Relaxed structures from a DFT study of Au on Si's site in Si3N4 (P31c)

They can include metastable forms and reference structures, such as a clean host or a free molecule. Learned potentials proposed many of the starting structures, and made any amorphous part.

A periodic cell (AuN96Si71, charge -3), relaxed in r2SCAN:
168
Lattice="0 13.4278 0 11.6288 6.7139 0 -3.8763 6.7139 -11.2395" pbc="T T T"
Si 2.515 23.592 -11.237
N 5.32 13.345 -11.067
N -2.663 8.832 -11.018
N 1.245 11.326 -11.015
N -2.465 13.517 -10.975
N 1.208 15.566 -11.027
N -2.611 17.971 -11.018
N 1.427 20.122 -11.026
N 5.061 22.283 -11.023
N 4.824 18.258 -10.921
N 2.716 9.374 -9.697
N -1.692 11.119 -9.732
N 2.856 13.131 -9.711
N -1.142 16.049 -9.71
N 2.141 17.832 -9.684
N -1.017 19.819 -9.714
N 6.72 19.852 -9.698
N 6.065 24.541 -9.716
Si 1.319 12.317 -9.597
Si -1.644 12.85 -9.615
Si 6.136 12.866 -9.612
N 0.001 13.43 -9.585
N 7.774 13.397 -9.616
Si 0.322 15.128 -9.595
Si 8.042 15.134 -9.6
Si -2.553 19.007 -9.623
Si 5.175 19.067 -9.551
Si 2.251 19.571 -9.594
Si 4.177 21.874 -9.584
N 3.845 20.213 -9.498
N 6.623 15.916 -9.43
N 0.014 8.957 -8.757
N 3.865 15.677 -8.675
N 7.75 22.381 -8.745
Si -1.353 9.988 -8.474
Si -2.306 16.315 -8.454
Si -0.233 7.272 -8.437
Si 1.569 9.617 -8.431
Si 3.659 13.987 -8.423
Si 5.463 16.332 -8.371
Si 2.52 16.71 -8.415
Si 7.535 20.687 -8.446
Si 6.404 23.422 -8.439
N -2.569 8.792 -8.231
N 1.211 11.303 -8.208
N -2.453 13.446 -8.208
N 5.284 13.417 -8.207
N 1.24 15.54 -8.203
N -2.668 18 -8.232
N 5.08 18.031 -8.162
N 1.408 20.165 -8.207
N 5.118 22.284 -8.2
N -1.026 7.021 -6.897
N 2.179 9.032 -6.9
N -1.168 10.803 -6.922
N 6.592 10.816 -6.908
N 2.835 13.717 -6.895
N -1.691 15.745 -6.928
N 2.703 17.535 -6.879
N 6.725 20.459 -6.901
Si 2.239 7.294 -6.789
Si 0.299 11.727 -6.793
Si 8.058 11.747 -6.822
N -0.009 13.428 -6.778
N 7.738 13.443 -6.814
Si -1.639 14.011 -6.793
Si 6.102 14.018 -6.79
Si 1.311 14.551 -6.777
Si 9.068 14.551 -6.81
N 5.962 15.737 -6.782
Si 4.18 18.446 -6.763
Si 5.192 21.27 -6.791
N 3.871 20.153 -6.75
N 0.009 17.921 -5.975
N 3.869 11.182 -5.935
N 7.733 17.895 -5.918
Si -1.351 16.897 -5.675
Si -0.219 6.169 -5.625
Si 2.517 10.156 -5.625
Si 5.45 10.542 -5.627
Si 3.645 12.869 -5.619
Si 6.37 16.867 -5.577
Si 1.559 17.244 -5.613
Si 9.315 17.233 -5.648
Si 7.513 19.589 -5.625
N 9.007 11.35 -5.458
N 1.421 6.702 -5.396
N 5.088 8.853 -5.406
N 1.236 11.315 -5.407
N 5.291 13.375 -5.406
N 1.193 15.559 -5.396
N 8.943 15.554 -5.417
N 5.101 18.035 -5.369
N 9.162 20.108 -5.415
N -1.178 2.663 -4.18
N -1.028 6.41 -4.097
N 2.72 9.323 -4.105
N 6.066 11.1 -4.096
N 2.832 13.117 -4.091
N 2.168 17.825 -4.081
N 9.98 17.781 -4.136
N 6.695 19.85 -4.103
Si 2.233 6.132 -3.965
N 3.862 6.715 -3.962
Si 4.194 8.41 -3.982
Si 1.294 12.308 -3.975
Si 9.058 12.312 -4.012
Si 6.115 12.838 -3.978
N -0.037 13.422 -3.971
N 7.738 13.436 -4.019
Si 0.255 15.147 -3.958
Si 8.058 15.13 -3.982
N 6.6 16.069 -4.046
Si 5.18 19.028 -3.96
Si 9.972 19.51 -3.999
N 0.009 8.928 -3.142
N 7.764 8.917 -3.122
N 3.883 15.672 -3.149
Si -0.233 7.245 -2.791
Si 7.539 7.227 -2.809
Si 1.579 9.575 -2.827
Si 9.354 9.598 -2.812
Si 6.423 9.968 -2.815
Si 3.632 13.991 -2.812
Si 5.439 16.328 -2.792
Si 2.52 16.689 -2.802
Si 10.288 16.675 -2.831
N 8.912 11.301 -2.662
N 1.423 6.745 -2.586
N 5.122 8.816 -2.601
N 1.219 11.257 -2.613
N 5.279 13.454 -2.606
N 1.283 15.495 -2.627
N 8.998 15.544 -2.608
N 5.085 18.016 -2.577
N 9.084 19.913 -2.603
N 10.255 8.7 -1.73
N 2.738 4.049 -1.271
N 6.711 7.004 -1.279
Si 10.033 7.138 -1.274
N 2.212 9.026 -1.298
N 6.545 10.834 -1.32
N 2.841 13.735 -1.279
N 10.592 13.774 -1.267
N 6.028 15.75 -1.259
N 10.485 17.473 -1.285
Si 4.165 4.999 -1.156
N 3.868 6.708 -1.157
Si 5.188 7.83 -1.171
Si 0.346 11.653 -1.167
Si 8.062 11.718 -1.179
N 0.043 13.313 -1.164
N 7.725 13.464 -1.247
Si 6.116 14.011 -1.183
Si 1.268 14.546 -1.162
Si 9.053 14.547 -1.173
Si 2.233 7.29 -1.144
N 0.071 4.579 -0.473
N 3.883 11.191 -0.32
N 7.745 17.897 -0.32
Au 9.513 9.744 -0.135
Si 1.461 3.835 -0.04
Si 7.539 6.16 -0.01
Si 2.556 10.136 -0.011
Si 5.462 10.546 -0.009
Si 11.406 12.829 -0.016
Si 3.659 12.881 -0.013
Si 9.322 17.25 -0.008

A periodic cell (AuN96Si71, charge -2, atomic moments summing to 0.8 μB), relaxed in r2SCAN:
168
Lattice="0 13.4278 0 11.6288 6.7139 0 -3.8763 6.7139 -11.2395" pbc="T T T"
Si 7.499 19.587 -11.237
Si 2.517 23.601 -11.238
N 5.313 13.388 -11.061
N -2.659 8.833 -11.011
N 1.243 11.331 -11.018
N -2.471 13.46 -11.001
N 1.211 15.566 -11.025
N -2.607 17.98 -11.024
N 4.956 18.326 -10.987
N 1.424 20.126 -11.026
N 5.063 22.287 -11.023
N 2.717 9.379 -9.701
N -1.691 11.115 -9.721
N 2.853 13.136 -9.713
N -1.147 16.045 -9.721
N 2.166 17.837 -9.696
N -1.015 19.82 -9.714
N 6.726 19.866 -9.683
N 6.063 24.551 -9.72
Si 1.319 12.32 -9.597
Si -1.643 12.848 -9.609
Si 6.135 12.875 -9.613
N -0.004 13.431 -9.591
N 7.778 13.394 -9.616
Si 0.321 15.129 -9.596
Si 8.057 15.117 -9.575
Si -2.549 19.004 -9.622
Si 5.177 19.084 -9.552
Si 2.245 19.577 -9.593
Si 4.176 21.879 -9.585
N 3.842 20.212 -9.513
N 6.641 15.906 -9.395
N 0.02 8.956 -8.756
N 3.871 15.679 -8.707
N 7.748 22.39 -8.749
Si -1.342 9.983 -8.457
Si -2.307 16.318 -8.462
Si -0.232 7.272 -8.434
Si 1.573 9.62 -8.431
Si 3.662 13.99 -8.428
Si 5.46 16.33 -8.361
Si 2.526 16.711 -8.422
Si 7.538 20.702 -8.43
Si 6.4 23.43 -8.441
N -2.554 8.785 -8.222
N 1.208 11.305 -8.21
N 5.286 13.422 -8.207
N -2.452 13.452 -8.213
N 1.243 15.545 -8.208
N -2.664 18.002 -8.231
N 5.074 18.033 -8.18
N 1.408 20.164 -8.205
N 5.118 22.284 -8.203
N -1.024 7.018 -6.893
N 2.183 9.034 -6.901
N -1.166 10.808 -6.918
N 6.59 10.819 -6.907
N 2.84 13.727 -6.899
N -1.686 15.745 -6.941
N 2.709 17.532 -6.886
N 6.724 20.463 -6.897
Si 2.24 7.298 -6.789
Si 0.302 11.73 -6.792
Si 8.057 11.747 -6.823
N -0.005 13.432 -6.781
N 7.738 13.444 -6.811
Si -1.634 14.013 -6.796
Si 6.102 14.018 -6.787
Si 9.072 14.546 -6.798
Si 1.316 14.554 -6.782
N 5.949 15.737 -6.775
Si 4.18 18.45 -6.771
N 3.871 20.155 -6.756
Si 5.19 21.275 -6.789
N 0.016 17.922 -5.98
N 3.869 11.187 -5.934
N 7.731 17.893 -5.921
Si -1.344 16.9 -5.699
Si -0.216 6.167 -5.625
Si 2.518 10.158 -5.625
Si 5.448 10.546 -5.625
Si 3.645 12.873 -5.622
Si 6.368 16.868 -5.575
Si 1.566 17.245 -5.617
Si 9.313 17.233 -5.647
Si 7.513 19.586 -5.627
N 9.008 11.344 -5.458
N 1.421 6.705 -5.396
N 5.086 8.858 -5.403
N 1.237 11.317 -5.408
N 5.291 13.377 -5.404
N 1.204 15.56 -5.397
N 8.944 15.554 -5.413
N 5.099 18.038 -5.377
N 9.162 20.109 -5.42
N -1.173 16.081 -4.208
N -1.029 6.401 -4.094
N 2.717 9.327 -4.103
N 6.064 11.105 -4.09
N 2.831 13.123 -4.093
N 2.168 17.829 -4.082
N 9.979 17.785 -4.137
N 6.693 19.842 -4.106
Si 2.234 6.136 -3.971
N 3.861 6.72 -3.963
Si 4.191 8.416 -3.981
Si 1.297 12.308 -3.978
Si 9.057 12.305 -4.013
Si 6.114 12.843 -3.978
N -0.034 13.423 -3.973
N 7.741 13.433 -4.011
Si 0.265 15.142 -3.969
Si 8.056 15.131 -3.98
N 6.596 16.067 -4.045
Si 5.174 19.029 -3.968
Si 9.976 19.512 -4.008
N 7.747 8.91 -3.156
N 0.006 8.933 -3.14
N 3.872 15.673 -3.136
Si 9.333 9.579 -2.899
Si 7.531 7.22 -2.818
Si -0.234 7.251 -2.8
Si 1.576 9.582 -2.828
Si 6.42 9.968 -2.819
Si 3.632 13.988 -2.815
Si 5.433 16.332 -2.794
Si 2.512 16.694 -2.804
Si 10.286 16.683 -2.832
N 8.903 11.277 -2.662
N 1.415 6.738 -2.588
N 5.117 8.826 -2.596
N 1.217 11.264 -2.612
N 5.277 13.456 -2.603
N 1.258 15.514 -2.612
N 8.996 15.55 -2.607
N 5.074 18.019 -2.582
N 9.086 19.925 -2.614
N 10.162 8.711 -1.735
N 2.724 4.069 -1.271
N 6.713 7.015 -1.282
Si 10.02 7.136 -1.279
N 2.202 9.022 -1.297
N 6.592 10.803 -1.298
N 2.841 13.733 -1.28
N 10.584 13.771 -1.274
N 6.024 15.76 -1.26
N 10.482 17.485 -1.287
Si 4.169 5.008 -1.159
N 3.866 6.713 -1.158
Si 2.232 7.288 -1.158
Si 5.186 7.835 -1.172
Si 0.343 11.665 -1.168
Si 8.059 11.761 -1.196
N 0.035 13.332 -1.165
N 7.713 13.479 -1.25
Si 6.102 14.026 -1.182
Si 1.281 14.541 -1.161
Si 9.048 14.56 -1.175
N 0.067 4.574 -0.437
N 3.892 11.19 -0.327
N 7.748 17.908 -0.321
Au 9.942 9.953 -0.159
Si 1.513 3.817 -0.014
Si 7.538 6.17 -0.009
Si 2.557 10.138 -0.017
Si 5.468 10.543 -0.006
Si 3.66 12.879 -0.012
Si 9.322 17.255 -0.009

A periodic cell (AuN96Si71, atomic moments summing to 0.8 μB), relaxed in r2SCAN:
168
Lattice="0 13.4278 0 11.6288 6.7139 0 -3.8763 6.7139 -11.2395" pbc="T T T"
Si 3.649 12.87 -11.236
Au 6.726 16.811 -11.18
Si -0.219 19.61 -11.236
Si 2.528 23.574 -11.232
Si 5.445 23.967 -11.237
N -2.92 8.979 -11.065
N 1.258 11.317 -11.015
N 5.298 13.365 -11.022
N -2.423 13.522 -10.994
N 1.21 15.574 -11.023
N -2.616 18.012 -11.026
N 5.157 18.106 -11.035
N 1.428 20.126 -11.016
N 5.068 22.281 -11.02
N 2.718 9.331 -9.7
N -1.698 11.138 -9.722
N 2.849 13.123 -9.701
N -1.151 16.058 -9.717
N 2.187 17.829 -9.704
N -1.032 19.848 -9.709
N 6.761 19.834 -9.71
N 6.063 24.531 -9.704
Si 1.322 12.309 -9.592
Si 6.115 12.841 -9.584
Si -1.622 12.884 -9.595
N 0.012 13.435 -9.59
N 7.771 13.375 -9.599
Si 0.317 15.139 -9.597
Si -2.543 18.991 -9.601
Si 5.225 19.013 -9.59
Si 2.256 19.562 -9.595
N 3.891 20.133 -9.586
Si 4.189 21.838 -9.594
Si 8.023 15.064 -9.502
N 6.487 15.74 -9.449
N 0 8.959 -8.761
N 3.827 15.653 -8.691
N 7.754 22.381 -8.745
Si -0.218 7.27 -8.431
Si 1.572 9.607 -8.431
Si -1.345 10 -8.443
Si 3.645 13.96 -8.406
Si -2.301 16.314 -8.443
Si 2.497 16.706 -8.416
Si 7.54 20.696 -8.425
Si 6.4 23.411 -8.429
Si 5.38 16.284 -8.332
N -2.598 8.815 -8.214
N 1.201 11.293 -8.21
N 5.275 13.402 -8.181
N -2.449 13.455 -8.207
N 1.216 15.554 -8.197
N -2.657 17.997 -8.21
N 5.092 17.997 -8.199
N 1.425 20.17 -8.213
N 5.123 22.253 -8.212
N -1.021 7.026 -6.896
N 2.177 9.031 -6.897
N -1.168 10.811 -6.909
N 6.595 10.806 -6.898
N 2.828 13.718 -6.881
N -1.687 15.746 -6.914
N 2.709 17.54 -6.894
N 6.723 20.443 -6.904
Si 2.245 7.297 -6.785
Si 0.308 11.73 -6.785
Si 8.062 11.731 -6.798
N -0.007 13.43 -6.778
N 7.746 13.436 -6.795
Si -1.632 14.015 -6.786
Si 6.103 13.993 -6.767
Si 9.076 14.545 -6.777
Si 1.308 14.554 -6.78
N 5.989 15.724 -6.801
Si 4.187 18.448 -6.785
N 3.875 20.148 -6.782
Si 5.194 21.266 -6.787
N 3.871 11.188 -5.928
N 0.006 17.916 -5.944
N 7.74 17.893 -5.929
Si -1.349 16.886 -5.655
Si -0.218 6.17 -5.617
Si 2.521 10.157 -5.622
Si 5.447 10.541 -5.619
Si 3.644 12.872 -5.605
Si 6.384 16.868 -5.584
Si 9.317 17.246 -5.629
Si 1.571 17.259 -5.618
Si 7.523 19.584 -5.627
N 1.423 6.699 -5.398
N 5.085 8.852 -5.404
N 1.242 11.319 -5.401
N 9.003 11.33 -5.422
N 5.288 13.389 -5.382
N 1.213 15.571 -5.398
N 8.954 15.561 -5.404
N 5.107 18.03 -5.394
N 9.166 20.115 -5.414
N -1.026 6.415 -4.085
N 2.72 9.335 -4.097
N 6.058 11.111 -4.083
N 2.836 13.125 -4.071
N -1.171 16.05 -4.15
N 6.594 16.05 -4.062
N 2.183 17.835 -4.083
N 9.954 17.815 -4.11
N 6.709 19.835 -4.105
Si 2.246 6.143 -3.973
N 3.873 6.718 -3.972
Si 4.191 8.418 -3.98
Si 1.303 12.313 -3.976
Si 9.07 12.306 -3.987
Si 6.114 12.842 -3.962
N -0.017 13.434 -3.97
N 7.746 13.426 -3.975
Si 0.29 15.139 -3.99
Si 8.059 15.128 -3.979
Si 5.187 19.024 -3.981
Si 9.988 19.544 -4
N 7.722 8.926 -3.204
N 0.006 8.967 -3.145
N 3.879 15.665 -3.137
Si 9.293 9.579 -2.891
Si 7.519 7.246 -2.825
Si -0.214 7.286 -2.819
Si 1.578 9.612 -2.825
Si 6.405 9.975 -2.821
Si 3.642 13.989 -2.798
Si 5.449 16.319 -2.798
Si 2.532 16.698 -2.825
Si 10.278 16.701 -2.82
N 1.436 6.768 -2.593
N 5.115 8.831 -2.59
N 1.21 11.295 -2.596
N 8.958 11.268 -2.625
N 5.28 13.443 -2.576
N 1.23 15.559 -2.603
N 8.987 15.559 -2.603
N 5.111 18.011 -2.595
N 9.123 20.043 -2.611
N 9.868 8.841 -1.487
N 2.801 4.046 -1.28
N 6.727 7.023 -1.278
N 2.213 9.048 -1.299
N 6.617 10.789 -1.282
N 10.604 13.833 -1.283
N 6.056 15.735 -1.268
N 10.471 17.511 -1.279
Si 4.233 5.018 -1.174
N 3.891 6.712 -1.165
Si 9.965 7.194 -1.208
Si 2.274 7.322 -1.177
Si 5.202 7.843 -1.167
Si 0.322 11.702 -1.166
Si 8.101 11.709 -1.187
N -0.008 13.394 -1.161
N 7.757 13.42 -1.181
N 2.822 13.798 -1.241
Si 6.128 13.999 -1.165
Si 1.25 14.562 -1.194
Si 9.05 14.573 -1.177
N 0.23 4.762 -0.65
N 3.889 11.21 -0.323
N 7.747 17.897 -0.312
Si 1.623 3.932 -0.05
Si 2.548 10.159 -0.014
Si 5.463 10.546 -0.007
Si 11.434 13.01 -0.025

A periodic cell (AuN96Si71, charge +2, atomic moments summing to 0.8 μB), relaxed in r2SCAN:
168
Lattice="0 13.4278 0 11.6288 6.7139 0 -3.8763 6.7139 -11.2395" pbc="T T T"
Si 7.537 19.812 -11.207
N -2.892 8.96 -11.086
N 5.161 18.12 -11.061
N 1.254 11.318 -11.022
N 5.294 13.365 -11.02
N -2.427 13.519 -10.988
N 1.209 15.573 -11.026
N -2.621 18.014 -11.027
N 1.424 20.127 -11.023
N 5.073 22.275 -11.028
N 2.716 9.33 -9.709
N -1.664 11.136 -9.699
N 2.849 13.122 -9.706
N -1.153 16.054 -9.719
N 2.19 17.83 -9.716
N -1.039 19.856 -9.718
N 6.739 19.867 -9.684
N 6.061 24.526 -9.71
Si 1.321 12.305 -9.594
Si 6.112 12.824 -9.589
Si -1.612 12.888 -9.577
N 0.014 13.437 -9.589
N 7.76 13.39 -9.604
Si 0.318 15.141 -9.6
Si -2.542 18.994 -9.603
Si 5.217 19.03 -9.584
Si 2.249 19.562 -9.602
N 3.886 20.133 -9.599
Si 4.188 21.843 -9.599
Si 8.07 15.062 -9.526
N 6.542 15.86 -9.51
N 0.004 8.952 -8.758
N 3.836 15.662 -8.725
N 7.758 22.387 -8.74
Si -0.214 7.263 -8.435
Si 1.578 9.605 -8.433
Si -1.322 9.997 -8.418
Si 3.641 13.967 -8.42
Si -2.296 16.32 -8.442
Si 2.492 16.711 -8.429
Si 7.539 20.713 -8.398
Si 6.398 23.41 -8.429
Si 5.366 16.309 -8.348
N -2.595 8.821 -8.219
N 1.2 11.291 -8.214
N 5.292 13.445 -8.209
N -2.453 13.453 -8.201
N 1.223 15.553 -8.203
N -2.658 18.004 -8.212
N 5.091 18.007 -8.209
N 1.425 20.162 -8.216
N 5.122 22.25 -8.217
N -1.02 7.023 -6.902
N 2.181 9.03 -6.901
N -1.161 10.81 -6.896
N 6.591 10.812 -6.904
N 2.836 13.729 -6.893
N -1.684 15.745 -6.913
N 6.025 15.734 -6.851
N 2.709 17.534 -6.905
N 6.72 20.448 -6.892
Si 2.242 7.298 -6.788
Si 0.315 11.73 -6.785
Si 8.062 11.726 -6.798
N -0.004 13.43 -6.779
N 7.751 13.434 -6.799
Si -1.628 14.016 -6.783
Si 6.113 13.994 -6.777
Si 9.081 14.54 -6.777
Si 1.311 14.554 -6.787
Si 4.179 18.452 -6.785
N 3.873 20.148 -6.789
Si 5.189 21.269 -6.787
N 3.871 11.191 -5.939
N 0.003 17.913 -5.94
N 7.747 17.897 -5.938
Si -1.348 16.881 -5.653
Si -0.218 6.168 -5.621
Si 2.523 10.155 -5.626
Si 5.443 10.54 -5.628
Si 3.643 12.873 -5.616
Si 6.395 16.874 -5.598
Si 9.319 17.245 -5.628
Si 1.571 17.258 -5.625
Si 7.524 19.585 -5.625
N 1.421 6.698 -5.4
N 5.082 8.852 -5.405
N 1.244 11.316 -5.404
N 9.001 11.32 -5.419
N 5.289 13.4 -5.398
N 1.208 15.57 -5.404
N 8.951 15.56 -5.411
N 5.109 18.023 -5.406
N 9.167 20.118 -5.412
N -1.028 6.413 -4.088
N 2.714 9.331 -4.099
N 6.053 11.114 -4.093
N 2.838 13.128 -4.082
N -1.178 16.036 -4.135
N 6.589 16.045 -4.08
N 2.183 17.832 -4.09
N 9.948 17.816 -4.105
N 6.707 19.823 -4.104
Si 2.242 6.138 -3.98
N 3.869 6.714 -3.976
Si 4.183 8.415 -3.986
Si 1.311 12.307 -3.982
Si 9.071 12.308 -3.997
Si 6.111 12.843 -3.975
N -0.013 13.428 -3.972
N 7.746 13.424 -3.98
Si 0.295 15.131 -4
Si 8.058 15.127 -3.985
Si 5.18 19.018 -3.99
Si 9.995 19.541 -4.012
N 7.7 8.923 -3.205
N 0.006 8.96 -3.141
N 3.872 15.665 -3.137
Si 9.255 9.579 -2.922
Si 7.498 7.241 -2.828
Si -0.214 7.281 -2.826
Si 1.577 9.612 -2.828
Si 6.376 9.978 -2.829
Si 3.648 13.985 -2.812
Si 5.445 16.317 -2.809
Si 2.528 16.696 -2.836
Si 10.279 16.698 -2.821
N 1.422 6.731 -2.582
N 5.102 8.827 -2.592
N 1.212 11.295 -2.599
N 8.963 11.264 -2.627
N 5.284 13.444 -2.589
N 1.215 15.566 -2.604
N 8.988 15.554 -2.607
N 5.1 18.007 -2.604
N 9.128 20.074 -2.622
N 9.785 8.83 -1.442
N 2.774 4.065 -1.288
N 6.721 7.02 -1.281
N 2.204 9.042 -1.299
N 6.609 10.787 -1.291
N 2.829 13.784 -1.257
N 10.599 13.802 -1.287
N 6.057 15.738 -1.279
N 10.467 17.517 -1.284
Si 4.233 5.022 -1.182
N 3.885 6.712 -1.166
Si 9.968 7.144 -1.202
Si 2.272 7.32 -1.186
Si 5.194 7.845 -1.168
Si 0.324 11.694 -1.17
Si 8.072 11.718 -1.215
N -0.004 13.399 -1.164
N 7.749 13.42 -1.191
Si 6.115 14.005 -1.173
Si 1.275 14.546 -1.217
Si 9.043 14.571 -1.185
N 0.216 4.748 -0.379
N 3.883 11.206 -0.324
N 7.748 17.896 -0.32
Au 10.561 10.074 -0.085
Si 1.694 3.887 0.001
Si 7.515 6.15 -0.002
Si 2.543 10.156 -0.014
Si 5.456 10.544 -0.011
Si 3.656 12.89 -0.002
Si 6.402 16.86 -0.001
Si 9.319 17.247 -0.005

A periodic cell (AuN48Si35, charge +1), relaxed in r2SCAN:
84
Lattice="3.8763 -6.7139 5.6197 -7.7525 0 5.6197 -3.8763 -6.7139 -5.6197" pbc="T T T"
N -3.897 -6.705 -3.965
N -2.693 -8.877 -2.644
N -6.334 -6.683 -2.574
N -2.533 -4.66 -2.569
N -5.035 -9.365 -1.292
N -1.019 -6.394 -1.261
N -1.16 -2.631 -1.265
Si -3.566 -8.45 -1.212
N -3.87 -6.733 -1.164
N -8.801 -6.353 -1.245
N -5.623 -4.414 -1.16
Si -5.509 -6.146 -1.136
Si -2.546 -5.613 -1.132
Au -1.235 -10.261 -0.002
Si -6.183 -9.603 -0.009
Si -7.98 -7.252 0.006
Si -0.254 -7.204 0.027
Si -5.228 -3.253 0.049
Si -2.319 -2.896 0.002
N -2.68 -8.83 0.225
N -6.336 -6.747 0.235
N -2.683 -4.582 0.227
N -5.58 -9.034 1.534
N -8.798 -7.004 1.531
N -1.06 -7.046 1.54
N -1.708 -2.306 1.527
Si -10.322 -7.826 1.628
N -3.887 -6.729 1.648
Si -3.575 -5.023 1.65
N -5.021 -4.078 1.558
Si -1.652 -0.576 1.649
Si -2.577 -7.86 1.672
Si -5.518 -7.304 1.653
Si 0.315 -11.737 1.774
N -0.978 -10.631 1.965
N -0.066 -4.512 2.394
N -3.865 -11.175 2.514
N -7.732 -4.483 2.482
Si 1.498 -3.837 2.625
Si -4.099 -12.858 2.828
Si -5.238 -10.159 2.802
Si -7.98 -6.163 2.814
Si -0.26 -6.188 2.81
Si -6.177 -3.817 2.8
Si -9.065 -3.457 2.833
Si -1.38 -3.453 2.79
N -6.534 -11.308 3.017
Si -2.336 -10.497 2.961
N 1.347 -6.826 3.002
N -6.341 -6.703 3.033
N -2.654 -4.607 3.032
N -6.551 -2.134 3.029
N -2.705 -8.822 3.077
N 2.17 -4.569 3.987
N -5.58 -4.4 4.32
Si -6.493 -12.321 4.416
N -5.014 -9.378 4.361
N -1.041 -6.395 4.352
Si 2.218 -6.243 4.368
Si -5.515 -6.125 4.439
Si -3.575 -8.395 4.491
N -3.895 -6.704 4.477
Si -2.574 -5.583 4.458
Si -7.439 -1.725 4.455
N -7.611 -8.815 5.192
N -0.006 -8.936 5.322
N -3.871 -2.215 5.268
Si -6.139 -9.587 5.63
Si -0.234 -7.245 5.632
Si -5.216 -3.251 5.552
N -6.8 -11.242 5.801
N -6.337 -6.748 5.834
N 1.42 -6.696 5.833
N -2.671 -4.572 5.837
N -6.498 -2.104 5.826
N -2.632 -8.802 5.864
N -5.059 -4.095 7.042
N -5.536 -9.067 7.157
N -1.033 -6.995 7.172
Si -3.596 -4.997 7.241
Si -2.564 -7.814 7.282
Si -5.51 -7.329 7.253
N -3.9 -6.705 7.28
N -3.894 -6.752 10.066

A periodic cell (AuN48Si35, charge -3), relaxed in r2SCAN:
84
Lattice="3.8763 -6.7139 5.6197 -7.7525 0 5.6197 -3.8763 -6.7139 -5.6197" pbc="T T T"
Si -5.449 -7.084 -3.962
N -3.723 -6.861 -4.024
Si -3.474 -5.165 -3.955
N -2.64 -8.903 -2.598
N -2.584 -4.583 -2.598
N -6.4 -6.832 -2.5
N -1.571 -11.304 -1.497
N -5.006 -9.335 -1.294
N -3.906 -6.632 -1.259
N -1.017 -6.367 -1.271
N -1.13 -2.65 -1.274
Si -3.563 -8.352 -1.226
N -8.805 -6.447 -1.246
Si -5.533 -6.097 -1.177
Si -2.55 -5.563 -1.166
N -5.655 -4.367 -1.222
Si -6.124 -9.612 -0.004
Si -7.936 -7.285 -0.002
Si -0.218 -7.307 -0.009
Si -5.239 -3.263 0.003
Si -2.283 -2.847 0.028
N -2.75 -8.498 0.175
N -6.307 -6.73 0.237
N -2.657 -4.553 0.229
Au -1.783 -10.263 0.478
N -5.552 -9.038 1.55
N -1.026 -6.992 1.537
N -5.014 -4.061 1.537
N -1.664 -2.256 1.536
Si -10.22 -7.956 1.631
N -8.709 -7.093 1.55
Si -2.558 -7.797 1.654
Si -5.482 -7.291 1.656
N -3.888 -6.651 1.715
Si -3.548 -4.981 1.655
N -1.247 -11.679 1.888
N -7.722 -4.498 2.484
N 0.014 -4.492 2.47
N -3.905 -11.238 2.557
Si -2.304 -10.574 2.751
Si -5.217 -10.177 2.838
Si -7.953 -6.189 2.83
Si -0.201 -6.18 2.799
Si 1.614 -3.874 2.813
Si -6.162 -3.835 2.796
Si -9.069 -3.442 2.79
Si -1.315 -3.415 2.779
Si -4.108 -12.92 2.851
N -6.495 -11.342 3.038
N -2.677 -8.838 3.042
N 1.376 -6.857 3.013
N -6.31 -6.701 3.044
N -2.612 -4.574 3.037
N -6.532 -2.155 3.02
N -1.014 -6.403 4.347
N -5.51 -4.409 4.302
N -5.003 -9.37 4.359
Si 2.255 -6.211 4.373
Si -2.541 -5.588 4.449
Si -6.467 -12.321 4.476
Si -3.561 -8.431 4.461
N -3.86 -6.716 4.482
Si -5.493 -6.141 4.468
Si -7.408 -1.741 4.462
N -7.64 -8.864 5.201
N -0.003 -8.958 5.305
N -3.819 -2.251 5.281
Si -6.233 -9.605 5.603
Si -0.204 -7.27 5.621
Si -5.157 -3.301 5.579
N 1.438 -6.792 5.787
N -2.64 -4.585 5.846
N -6.44 -2.181 5.802
N -6.504 -11.323 5.871
N -2.626 -8.81 5.852
N -6.321 -6.644 5.869
N -5.503 -9.049 7.123
N -5.002 -4.087 7.103
Si -5.515 -7.318 7.236
N -1.027 -7.029 7.157
Si -2.561 -7.832 7.268
N -3.879 -6.715 7.279
Si -3.559 -5.012 7.279
N -3.856 -6.783 10.071
